Crystal record: Y4CGe2 (I4/mmm)

Y4CGe2 was modelled from Y4CSn2 (I4/mmm) by replacing Sn by Ge.

We optimised the atoms and lattice with plane-wave r2SCAN in our DFT code, keeping the symmetry. For comparison we relaxed it with PBEsol (our DFT code) and the machine-learned potential SevenNet-l3i5.

Computing times, on virtual CPUs of a shared AMD EPYC server
Method | k-points | One run
r2SCAN (our DFT code) | 8×8×8 | 56 s on 1 CPU
r2SCAN (VASP) | 8×8×8 | not given
PBEsol (our DFT code) | 8×8×8 | 35 s on 1 CPU
SCAN+rVV10 (VASP) | 8×8×8 | not given
HSE06 (our DFT code) | 8×8×8 | 39 s on 8 CPUs
SevenNet-l3i5 | n/a | under 1 s on 1 CPU
One run is the wall time to compute the 7-atom cell from scratch, at fixed geometry with those k-points, plus any analysis of its bands, orbitals and charges, which differs between methods.

The formation energy's elemental references include diamond-cubic C. The density of states is a broadened average over interpolated bands, and can be 20% or more from the value at the Fermi level itself.

The crystal is tetragonal (I4/mmm). Its primitive cell in JSON:
{"lattice_angstrom": [[0.0, -4.6846, 0.0], [-4.6846, 0.0, 0.0], [2.3423, -2.3423, -7.594]], "species": ["C", "Y", "Y", "Y", "Y", "Ge", "Ge"], "fractional": [[0.0, 0.0, 0.0], [0.5, 0.0, 0.0], [0.0, 0.5, 0.0], [0.1681, 0.8319, 0.6639], [0.8319, 0.1681, 0.3361], [0.3624, 0.6375, 0.2751], [0.6375, 0.3624, 0.7249]]}

Property | Method and value
Formation energy (eV/atom) | r2SCAN gives −0.841, PBEsol gives −0.715, SevenNet-l3i5 gives −0.681
Volume per atom (Å³) | r2SCAN gives 23.81, PBEsol gives 23.10, SevenNet-l3i5 gives 23.98
Bulk modulus (GPa) | PBEsol gives 81, SevenNet-l3i5 gives 72
Density of states at E_F (states/eV per atom) | r2SCAN gives 0.10, PBEsol gives 0.14
Shear modulus (GPa) | PBEsol gives 53, SevenNet-l3i5 gives 37
Debye temperature from elasticity (K) | PBEsol gives 369, SevenNet-l3i5 gives 310

It has no band gap in r2SCAN, and the states at the Fermi level are mainly Y d. It has none in HSE06 either.

At 0 K, PBEsol finds no imaginary vibration at the zone centre, though SevenNet-l3i5 finds it unstable, with imaginary vibration at the zone centre (down to 111i cm⁻¹).